Relaxed structures: Zn2PI

Films of Zn2PI with (11-20) faces were cut to different thicknesses. Each has the bulk's composition, and bare surfaces. Indices refer to the conventional cell of the ordered crystal (P3m1). The in-plane lattice was held at the bulk's, and all atoms relaxed.

The (11-20) surface of Zn2PI (P3m1), 6.1 Å film, relaxed in PBEsol (VASP):
12
Lattice="7.1548 0 0 0 6.9773 0 0 0 17.0414" pbc="T T F"
P 4.375 1.317 6.3
I 0.976 5.795 6.443
Zn 6.5 0.84 6.765
Zn 4.097 6.202 7.067
Zn 4.242 2.066 8.521
I 0.948 2.315 8.521
P 4.461 4.488 8.521
Zn 6.746 4.686 8.521
Zn 4.097 6.202 9.974
Zn 6.5 0.84 10.276
I 0.976 5.795 10.598
P 4.375 1.317 10.741
